BiSb7Te3Se3 (Cm)

BiSb7Te3Se3 was modelled from Bi8Te3Se3 (C2/m; itself made from Bi4Te3 by substitution) by replacing 87.5% of the Bi by Sb in an ordered pattern.

Method
PBE: plane-wave DFT (VASP), gave the structure
PET-OMAD-S+D3(BJ): machine-learned potential, relaxed for itself

Computing times, on virtual CPUs of a shared server
Method | k-points | One run
PBE (VASP) | 6×4×6 | 5.5 min on 4 CPUs
PET-OMAD-S+D3(BJ) | n/a | under 1 s on 1 CPU
One run is the wall time to compute the 14-atom cell from scratch, at fixed geometry with those k-points, plus any analysis of its bands, orbitals and charges, which differs between methods.

Properties
Method | Formation energy (eV/atom) | Volume per atom (Å³) | Bulk modulus (GPa)
PBE | −0.128 | 31.59 | n/a
PET-OMAD-S+D3(BJ) | −0.125 | 27.81 | 48

It has no band gap in PBE.

Stability
At 0 K, PET-OMAD-S+D3(BJ) finds no imaginary vibration in a supercell of 28 atoms. Its PBE energy of mixing from Bi8Te3Se3 and Sb8Te3Se3 in the C2/m structure is +10 meV/atom.

Structure
The crystal is monoclinic, Cm (No. 8), with a = 27.953 Å, b = 4.288 Å, c = 7.410 Å, β = 95.1°. Its sites are Se 2a (0.0001, 0, 0.000), 2a (0.6239, 0, 0.205), 2a (0.3771, 0, 0.792); Te 2a (0.8734, 0, 0.287), 2a (0.5004, 0, 0.499), 2a (0.1281, 0, 0.711); Sb 2a (0.4349, 0, 0.130), 2a (0.0693, 0, 0.342), 2a (0.2200, 0, 0.077), 2a (0.9306, 0, 0.654), 2a (0.5681, 0, 0.868), 2a (0.7188, 0, 0.576), 2a (0.7752, 0, 0.926); Bi 2a (0.2800, 0, 0.435). Bi has 3 Sb at 2.99 to 3.01 Å.